Mg4Hg3S6Se (R3m)

Mg4Hg3S6Se was modelled from Cd4Zn3S6Se (R3m; itself made from CdS by substitution) by replacing Zn by Hg, then replacing Cd by Mg.

Method
The geometry is from r2SCAN (VASP, 450 eV cutoff) under symmetry constraints. Single-point runs followed with the hybrid HSE06 (VASP). Values from PBEsol (VASP) follow a separate relaxation.

Computing times, on virtual CPUs of a shared Intel Xeon server
Method | k-points | One run
r2SCAN (VASP) | 7×7×7 | 4.7 min on 8 CPUs
PBEsol (VASP) | 7×7×7 | 5 min on 2 CPUs
SCAN (VASP) | 7×7×7 | 44 min on 2 CPUs
TASK (VASP) | 7×7×7 | 8.3 min on 2 CPUs
HSE06 (VASP) | 4×4×4 | 19 min on 16 CPUs
One run is the wall time to compute the 14-atom cell from scratch, at fixed geometry with those k-points, plus any analysis of its bands, orbitals and charges, which differs between methods.

Spin-orbit coupling is left out of the properties listed below, though the crystal holds Hg. The formation energy's elemental references include the S8 molecule.

Structure
The crystal is trigonal (R3m). Its primitive cell in fractional coordinates:
a, b, c = 4.118, 4.118, 23.549 Å; α, β, γ = 95.02°, 90°, 60°
S 0.9634 0.0732 0.1098
S 0.2513 0.4974 0.2462
S 0.5394 0.9212 0.3818
S 0.1078 0.7844 0.6766
S 0.3916 0.2169 0.8253
S 0.675 0.65 0.975
Hg 0.8595 0.2811 0.4216
Hg 0.4279 0.1442 0.7163
Hg 0.7115 0.577 0.8655
Se 0.8216 0.3568 0.5352
Mg 0.9983 0.0034 0.0052
Mg 0.2861 0.4278 0.1417
Mg 0.5741 0.8518 0.2776
Mg 0.1426 0.7148 0.5722

Properties
Band gap (eV): r2SCAN gives 0.94, HSE06 gives 1.52, PBEsol gives 0.56
Formation energy (eV/atom): r2SCAN gives −0.998, PBEsol gives −0.851
Volume per atom (Å³): r2SCAN gives 24.57, PBEsol gives 24.28
Harmonic-mean electron mass (m_e): r2SCAN gives 0.166, PBEsol gives 0.109

In r2SCAN the gap is direct; the valence edge is mainly S p; the conduction edge is mainly Hg s and S s.

Stability
At 0 K, the machine-learned potential PET-OMat-S finds no imaginary vibration in a supercell of 56 atoms.